Relaxed structures: HfNi2

In HfNi2, one Ni atom in 16 was replaced by Co, Pd or Pt. All runs used one cell of 24 atoms, in which the atoms and the lattice relaxed.

Co substituting for Ni in HfNi2 (Fd-3m), 1 in 16, relaxed in PBE (VASP):
{"group": "R-3m", "cell": {"a": 9.768, "c": 12.012}, "sites": [["Co", "3a", 0, 0, 0], ["Hf", "6c", 0, 0, 0.3746], ["Hf", "18h", 0.0016, 0.5008, 0.6248], ["Ni", "9e", 0, 0.5, 0], ["Ni", "18g", 0, 0.25, 0.5], ["Ni", "18h", 0.0832, 0.1663, 0.1667]]}

Pd substituting for Ni in HfNi2 (Fd-3m), 1 in 16, relaxed in PBE (VASP):
{"group": "R-3m", "cell": {"a": 9.814, "c": 12.127}, "sites": [["Hf", "6c", 0, 0, 0.377], ["Hf", "18h", 0.0038, 0.5019, 0.3759], ["Ni", "9e", 0, 0.5, 0], ["Ni", "18g", 0, 0.2503, 0.5], ["Ni", "18h", 0.0837, 0.1674, 0.1722], ["Pd", "3a", 0, 0, 0]]}

Pt substituting for Ni in HfNi2 (Fd-3m), 1 in 16, relaxed in PBE (VASP):
{"group": "R-3m", "cell": {"a": 9.809, "c": 12.145}, "sites": [["Hf", "6c", 0, 0, 0.3768], ["Hf", "18h", 0.0029, 0.5015, 0.376], ["Ni", "9e", 0, 0.5, 0], ["Ni", "18g", 0, 0.2501, 0.5], ["Ni", "18h", 0.0837, 0.1675, 0.1727], ["Pt", "3a", 0, 0, 0]]}
